AlInPO5 (P1)

AlInPO5 was built from In2PO5 (P-1) by replacing 50% of the In by Al in an ordered pattern.

Method
The geometry is from r2SCAN (VASP, 520 eV cutoff). Single-point runs followed with the hybrid HSE06@PBE (GPAW). Values from PBEsol (VASP) follow a separate relaxation.

Computing times, on virtual CPUs of a shared server
Method | k-points | One run
r2SCAN (VASP) | 5×4×4 | not given
r2SCAN (GPAW) | 5×4×4 | 16 min on 8 CPUs
PBEsol (VASP) | 5×4×4 | not given
r2SCAN+rVV10 (VASP) | 5×4×4 | not given
HSE06@PBE (GPAW) | 3×2×2 | 2.8 min on 4 CPUs
One run is the wall time to compute the 16-atom cell from scratch, at fixed geometry with those k-points, plus any analysis of its bands, orbitals and charges, which differs between methods.

The HSE06@PBE k-mesh misses a band edge, which was reached by a step of 0.10 eV along the r2SCAN bands. The formation energy's elemental references include orthorhombic P.

Structure
The crystal is triclinic (P1). Its primitive cell in extended XYZ format, in Å:
16
Lattice="4.9145 -0.2999 0.0159 -0.9609 6.3831 -0.3586 -1.955 -2.5088 6.0763" pbc="T T T"
O 0.545 -0.201 3.568
O 1.121 3.82 2.41
O 3.368 0.135 2.472
O -1.426 3.239 2.805
O 0.601 1.261 1.464
O 1.653 2.219 4.288
O -0.95 5.198 0.979
O -1.521 -1.498 4.737
O 0.809 3.328 -0.138
O 3.275 2.316 0.182
P -0.081 0.081 2.219
P 2.165 3.377 3.416
In -0.137 2.852 5.7
In 2.388 0.179 4.369
Al 1.637 1.685 -0.007
Al -0.417 3.412 1.315

Properties
Property | r2SCAN | HSE06@PBE | PBEsol
Band gap (eV) | 3.54 | 4.11 | 3.08
Formation energy (eV/atom) | −2.477 | n/a | −2.299
Volume per atom (Å³) | 11.53 | n/a | 11.49
Harmonic-mean electron mass (m_e) | 1.098 | n/a | n/a

In r2SCAN the gap is indirect; the valence edge is mainly In s and O p.

Stability
At 0 K, the machine-learned potential SevenNet-l3i5+D3(BJ) finds no imaginary vibration in a supercell of 32 atoms. Its r2SCAN energy of mixing from In2PO5 and Al2PO5 in the P-1 structure is −25 meV/atom.